Relaxed structures: Co2FeSi

One point defect at a time was put into Co2FeSi: Fe vacancy; Co vacancy; Fe-on-Co antisite. The perfect cell has 32 atoms. Its lattice was held, and the atoms relaxed.

A neutral Fe vacancy in Co2FeSi (Fm-3m), 32-atom cell, spin-polarized, relaxed in PBEsol (VASP):
{"group": "Fm-3m", "cell": {"a": 11.093}, "sites": [["Co", "32f", 0.1247, 0.1247, 0.3753], ["Co", "32f", 0.1251, 0.1251, 0.1251], ["Fe", "4b", 0, 0, 0.5], ["Fe", "24d", 0, 0.25, 0.25], ["Si", "8c", 0.25, 0.25, 0.25], ["Si", "24e", 0, 0, 0.2461]]}

A neutral Co vacancy in Co2FeSi (Fm-3m), 32-atom cell, spin-polarized, relaxed in PBEsol (VASP):
{"group": "F-43m", "cell": {"a": 11.093}, "sites": [["Co", "4a", 0, 0, 0], ["Co", "4b", 0, 0, 0.5], ["Co", "4c", 0.25, 0.25, 0.25], ["Co", "24f", 0, 0, 0.2511], ["Co", "24g", 0.0031, 0.25, 0.25], ["Fe", "16e", 0.1244, 0.1244, 0.1244], ["Fe", "16e", 0.1323, 0.1323, 0.6323], ["Si", "16e", 0.1238, 0.1238, 0.3762], ["Si", "16e", 0.128, 0.128, 0.872]]}

A neutral Fe-on-Co antisite in Co2FeSi (Fm-3m), 32-atom cell, spin-polarized, relaxed in PBEsol (VASP):
{"group": "F-43m", "cell": {"a": 11.093}, "sites": [["Co", "4a", 0, 0, 0], ["Co", "4b", 0, 0, 0.5], ["Co", "4c", 0.25, 0.25, 0.25], ["Co", "24f", 0, 0, 0.2501], ["Co", "24g", 0.0011, 0.25, 0.25], ["Fe", "4d", 0.25, 0.25, 0.75], ["Fe", "16e", 0.1249, 0.1249, 0.1249], ["Fe", "16e", 0.1258, 0.1258, 0.6258], ["Si", "16e", 0.1246, 0.1246, 0.3754], ["Si", "16e", 0.1253, 0.1253, 0.8747]]}
